Trigonal La2Br3Cl3 from first principles

La2Br3Cl3 was built from LaBr3 (P63/m) by making a 2 + 2 superlattice of Br and Cl (0001) planes.

How was it computed?
r2SCAN: meta-GGA DFT (VASP), gave the structure
HSE06@PBE: hybrid DFT (GPAW), at the r2SCAN geometry
PBEsol: plane-wave DFT (VASP), relaxed for itself

Computing times, on virtual CPUs of a shared Intel Xeon server
Method | k-points | One run
r2SCAN (VASP) | 4×4×3 | not given
PBEsol (VASP) | 4×4×3 | not given
HSE06@PBE (GPAW) | 2×2×2 | 2.3 min on 6 CPUs
One run is the wall time to compute the 16-atom cell from scratch, at fixed geometry with those k-points, plus any analysis of its bands, orbitals and charges, which differs between methods.

The formation energy's elemental references include the Br2 molecule.

Where are the atoms?
The crystal is trigonal (P-3). Its primitive cell in extended XYZ format, in Å:
16
Lattice="7.7976 0 0 -3.8988 6.7529 0 0 0 8.9031" pbc="T T T"
Cl 5.032 0.602 3.375
Cl 1.995 4.659 5.528
Cl -1.133 6.151 5.528
Cl 1.904 2.094 3.375
Cl 4.76 4.057 3.375
Cl -0.862 2.696 5.528
Br 5.179 0.574 7.745
Br 2.092 4.772 1.158
Br -1.28 6.179 1.158
Br 1.806 1.981 7.745
Br 4.711 4.198 7.745
Br -0.813 2.555 1.158
La 0 4.502 3.413
La 0 4.502 7.717
La 3.899 2.251 1.186
La 3.899 2.251 5.49

What does the calculation predict?
Property | Method and value
Band gap (eV) | r2SCAN gives 3.94, HSE06@PBE gives 5.87, PBEsol gives 3.55
Formation energy (eV/atom) | r2SCAN gives −2.611, PBEsol gives −2.345
Volume per atom (Å³) | r2SCAN gives 29.30, PBEsol gives 27.99

In r2SCAN the gap is nearly direct in this ordered cell; the valence edge is mainly Br p and Cl p; the conduction edge is mainly La f. PBEsol in the program GPAW has no result, as it didn't converge within the allowed steps.

What is known of its stability?
At 0 K, the machine-learned potential MACE-MPA-0 finds no imaginary vibration at the zone centre.